Relaxed structures: W2V2Se3Te5

In W2V2Se3Te5, the spins of the V atoms were started parallel, alternating in sign from one plane of V to the next, or absent. The atoms, the lattice and the sizes of the moments relaxed in each state.

W2V2Se3Te5 (P3m1), spins ferromagnetic, relaxed in rev-vdW-DF2 (VASP):
{"group": "P3m1", "cell": {"a": 3.465, "c": 26.934}, "sites": [["Se", "1a", 0, 0, 0.0616], ["Se", "1c", "2/3", "1/3", 0.3097], ["Se", "1c", "2/3", "1/3", 0.8171], ["Te", "1a", 0, 0, 0.1906], ["Te", "1a", 0, 0, 0.561], ["Te", "1a", 0, 0, 0.6986], ["Te", "1c", "2/3", "1/3", 0.4329], ["Te", "1c", "2/3", "1/3", 0.9403], ["V", "1a", 0, 0, 0.3648], ["V", "1a", 0, 0, 0.8722], ["W", "1c", "2/3", "1/3", 0.1214], ["W", "1c", "2/3", "1/3", 0.6299]]}

W2V2Se3Te5 (P3m1), spins alternating (0001) planes, relaxed in rev-vdW-DF2 (VASP):
{"group": "P3m1", "cell": {"a": 3.465, "c": 26.932}, "sites": [["Se", "1a", 0, 0, 0.0616], ["Se", "1c", "2/3", "1/3", 0.3097], ["Se", "1c", "2/3", "1/3", 0.8171], ["Te", "1a", 0, 0, 0.1906], ["Te", "1a", 0, 0, 0.561], ["Te", "1a", 0, 0, 0.6986], ["Te", "1c", "2/3", "1/3", 0.4329], ["Te", "1c", "2/3", "1/3", 0.9403], ["V", "1a", 0, 0, 0.3648], ["V", "1a", 0, 0, 0.8722], ["W", "1c", "2/3", "1/3", 0.1214], ["W", "1c", "2/3", "1/3", 0.6299]]}

W2V2Se3Te5 (P3m1), no spin, relaxed in rev-vdW-DF2 (VASP):
{"group": "P3m1", "cell": {"a": 3.461, "c": 26.873}, "sites": [["Se", "1a", 0, 0, 0.0613], ["Se", "1c", "2/3", "1/3", 0.3097], ["Se", "1c", "2/3", "1/3", 0.8175], ["Te", "1a", 0, 0, 0.1907], ["Te", "1a", 0, 0, 0.5609], ["Te", "1a", 0, 0, 0.6989], ["Te", "1c", "2/3", "1/3", 0.4326], ["Te", "1c", "2/3", "1/3", 0.9404], ["V", "1a", 0, 0, 0.3646], ["V", "1a", 0, 0, 0.8724], ["W", "1c", "2/3", "1/3", 0.1211], ["W", "1c", "2/3", "1/3", 0.63]]}
